Sc2AsN (P4/mmm)

This crystal was built from YN (Fm-3m) by replacing 50% of the N by As in an ordered pattern, then replacing Y by Sc.

How was it computed?
PBEsol: plane-wave DFT (our DFT code), gave the structure
HSE06: hybrid DFT (our DFT code), relaxed for itself
PET-OMat-S: machine-learned potential, relaxed for itself
r2SCAN: meta-GGA DFT (VASP), relaxed for itself

Computing times, on virtual CPUs of a shared AMD EPYC server
Method | k-points | One run
PBEsol (our DFT code) | 11×11×8 | 21 s on 1 CPU
TASK (VASP) | 11×11×8 | not given
r2SCAN (VASP) | 11×11×8 | not given
HSE06 (our DFT code) | 10×10×8 | 46 s on 4 CPUs
RPA@r2SCAN (VASP) | n/a | not given
PET-OMat-S | n/a | under 1 s on 1 CPU
One run is the wall time to compute the 4-atom cell from scratch, at fixed geometry with those k-points, plus any analysis of its bands, orbitals and charges, which differs between methods. The RPA's time for a cell covers about twenty starts of its program, on the primitive cell and several k-meshes, which count as one run.

A machine-learned potential finds that this structure, once disturbed, distorts and gains at least 176 meV per atom. HSE06 tends to make a metal's bands too wide and its moments too large, so a GGA is often nearer to measurement. The density of states is a broadened average over interpolated bands, and can be 20% or more from the value at the Fermi level itself.

Where are the atoms?
The crystal is tetragonal (P4/mmm). Its primitive cell in POSCAR format:
Sc2AsN
1.0
2.4971 0 -2.4971
-2.4971 0 -2.4971
0 5.0402 0
As N Sc
1 1 2
Direct
0 0 0.5
0.5 0.5 0
0 0 0
0.5 0.5 0.5

What does the calculation predict?
Property | Method and value
Formation energy (eV/atom) | PBEsol gives −1.197, HSE06 gives −1.254, PET-OMat-S gives −1.126, r2SCAN gives −1.345
Volume per atom (Å³) | PBEsol gives 15.71, HSE06 gives 16.12, PET-OMat-S gives 16.38, r2SCAN gives 16.28
Bulk modulus (GPa) | PBEsol gives 123, PET-OMat-S gives 108
Density of states at E_F (states/eV per atom) | PBEsol gives 0.08, HSE06 gives 0.04, r2SCAN gives 0.06
Shear modulus (GPa) | PBEsol gives 87, PET-OMat-S gives 73
Debye temperature from elasticity (K) | PBEsol gives 563, PET-OMat-S gives 522
Highest phonon at Γ (cm⁻¹) | PBEsol gives 398, HSE06 gives 396, PET-OMat-S gives 378, r2SCAN gives 392

It has no band gap in PBEsol, and the states at the Fermi level are mainly Sc d and As p. It has none in HSE06 either.

What is known of its stability?
At 0 K, PBEsol finds it unstable, with imaginary vibration at the zone centre (down to 212i cm⁻¹). The RPA's numerical error is about 5 meV per atom in a crystal with a clear gap and 15 in one without, or at times three times that, so it doesn't resolve smaller differences. In RPA@r2SCAN (VASP), at the PBEsol geometry and so with some strain energy, this crystal's formation energy from the elements is −1.174 eV/atom.